TiNb2Si3Ge3 (C2)

TiNb2Si3Ge3 was derived from TiNb2Ge6 (C222) by replacing 50% of the Ge by Si in an ordered pattern.

The geometry is from r2SCAN (500 eV cutoff) under symmetry constraints. Values from the hybrid HSE06, PBEsol and the machine-learned potential PET-OMat-S follow a separate relaxation.

Computing times, on virtual CPUs of a shared AMD EPYC server
Method | k-points | One run
r2SCAN | 8×8×5 | 1.9 min on 1 CPU
PBEsol | 8×8×5 | 68 s on 1 CPU
r2SCAN+SOC | 8×8×5 | 3.5 min on 2 CPUs
HSE03 | 8×8×5 | 81 s on 6 CPUs
HSE06 | 8×8×5 | 99 s on 6 CPUs
PET-OMat-S | n/a | under 1 s on 1 CPU
One run is the wall time to compute the 9-atom cell from scratch, at fixed geometry with those k-points, plus any analysis of its bands, orbitals and charges, which differs between methods.

HSE06 tends to make a metal's bands too wide and its moments too large, so a GGA is often nearer to measurement. The density of states is a broadened average over interpolated bands, and can be 20% or more from the value at the Fermi level itself.

The crystal is monoclinic (C2). Its primitive cell in extended XYZ format, in Å:
9
Lattice="2.4268 -4.217 0.003 2.4268 4.217 0.003 0.0081 0 6.6793" pbc="T T T"
Ti 2.427 -4.193 0.003
Si 2.427 -1.332 0.003
Si 1.237 0.682 2.222
Si 3.625 0.682 4.463
Ge 2.427 1.332 0.003
Ge 3.631 -0.686 2.213
Ge 1.23 -0.686 4.472
Nb 3.628 -2.116 4.459
Nb 1.233 -2.116 2.227

Property | r2SCAN | HSE06 | PBEsol | PET-OMat-S
Formation energy (eV/atom) | −0.429 | −0.504 | −0.558 | −0.426
Volume per atom (Å³) | 15.19 | 15.03 | 14.95 | 15.46
Bulk modulus (GPa) | 158 | 167 | 163 | 146
Density of states within 0.4 eV of E_F (states/eV per atom) | 0.28 | 0.23 | 0.30 | n/a
Shear modulus (GPa) | 129 | 136 | 129 | 102
Debye temperature from elasticity (K) | 590 | 604 | 588 | 528

It has no band gap in r2SCAN, and the states at the Fermi level are mainly Nb d and Ti d. It has none in HSE03 or HSE06 either.

At 0 K, PBEsol finds no imaginary vibration at the zone centre. Its r2SCAN energy of mixing from TiNb2Ge6 and TiNb2Si6 in the C222 structure is +24 meV/atom.